Orthorhombic La3ZnCdSn2 from first principles

This crystal was modelled from La3Zn2Sn2 (Immm) by replacing 50% of the Zn by Cd in an ordered pattern.

Structure relaxed by r2SCAN in our DFT code. Relaxed separately: the hybrid HSE06 (our DFT code), PBEsol (our DFT code) and the machine-learned potential MACE-MPA-0.

Computing times, on virtual CPUs of a shared AMD EPYC server
Method | k-points | One run
r2SCAN (our DFT code) | 9×9×9 | 2.6 min on 2 CPUs
r2SCAN (VASP) | 9×9×9 | not given
PBEsol (our DFT code) | 9×9×9 | 2.7 min on 1 CPU
MS2 (VASP) | 9×9×9 | not given
MS0 (VASP) | 9×9×9 | not given
TM (VASP) | 9×9×9 | not given
HSE06 (our DFT code) | 7×7×7 | 2.2 min on 8 CPUs
MACE-MPA-0 | n/a | under 1 s on 1 CPU
One run is the wall time to compute the 7-atom cell from scratch, at fixed geometry with those k-points, plus any analysis of its bands, orbitals and charges, which differs between methods.

A machine-learned potential finds that this structure, once disturbed, distorts and gains at least 6 meV per atom. HSE06 tends to make a metal's bands too wide and its moments too large, so a GGA is often nearer to measurement. The density of states is a broadened average over interpolated bands, and can be 20% or more from the value at the Fermi level itself.

The crystal is orthorhombic (Imm2). Its primitive cell in fractional coordinates:
a, b, c = 4.54, 4.652, 10.433 Å; α, β, γ = 102.88°, 102.57°, 90°
Cd 0.5607 0.5607 0.1215
Zn 0.4331 0.4331 0.8661
Sn 0.1481 0.6481 0.2961
Sn 0.8576 0.3576 0.7151
La 0.9965 0.9965 0.9929
La 0.3186 0.8186 0.6372
La 0.6855 0.1855 0.3711

At 0 K, r2SCAN finds no imaginary vibration at the zone centre.

Property | r2SCAN | HSE06 | PBEsol | MACE-MPA-0
Formation energy (eV/atom) | −0.702 | −0.710 | −0.607 | −0.610
Volume per atom (Å³) | 29.91 | 29.97 | 28.51 | 30.01
Bulk modulus (GPa) | n/a | n/a | 56 | 48
Density of states within 0.4 eV of E_F (states/eV per atom) | 0.77 | 0.66 | 0.90 | n/a
Shear modulus (GPa) | n/a | n/a | 26 | 22
Debye temperature from elasticity (K) | n/a | n/a | 211 | 197

It has no band gap in r2SCAN, and the states at the Fermi level are mainly La d. It has none in HSE06 either.